Relaxed structures: Be4ReGa

In Be4ReGa, one Ga atom in 4 was replaced by Al, Zn or Cd. All runs used one cell of 24 atoms, in which the atoms and the lattice relaxed.

Be4ReGa (F-43m), relaxed in PBEsol (VASP):
{"group": "F-43m", "cell": {"a": 6.17}, "sites": [["Be", "16e", 0.1219, 0.1219, 0.8781], ["Ga", "4b", 0, 0, 0.5], ["Re", "4c", 0.25, 0.25, 0.25]]}

Al substituting for Ga in Be4ReGa (F-43m), 1 in 4, relaxed in PBEsol (VASP):
{"group": "P-43m", "cell": {"a": 6.167}, "sites": [["Al", "1b", 0.5, 0.5, 0.5], ["Be", "4e", 0.1219, 0.1219, 0.8781], ["Be", "12i", 0.1233, 0.3788, 0.6212], ["Ga", "3d", 0, 0, 0.5], ["Re", "4e", 0.2494, 0.2494, 0.2494]]}

Zn substituting for Ga in Be4ReGa (F-43m), 1 in 4, relaxed in PBEsol (VASP):
{"group": "P-43m", "cell": {"a": 6.165}, "sites": [["Be", "4e", 0.1218, 0.1218, 0.8782], ["Be", "12i", 0.1222, 0.3781, 0.6219], ["Ga", "3d", 0, 0, 0.5], ["Re", "4e", 0.2493, 0.2493, 0.2493], ["Zn", "1b", 0.5, 0.5, 0.5]]}

Cd substituting for Ga in Be4ReGa (F-43m), 1 in 4, relaxed in PBEsol (VASP) (doubtful):
{"group": "P-43m", "cell": {"a": 6.217}, "sites": [["Be", "4e", 0.1212, 0.1212, 0.8788], ["Be", "12i", 0.1171, 0.3758, 0.6242], ["Cd", "1b", 0.5, 0.5, 0.5], ["Ga", "3d", 0, 0, 0.5], ["Re", "4e", 0.2453, 0.2453, 0.2453]]}
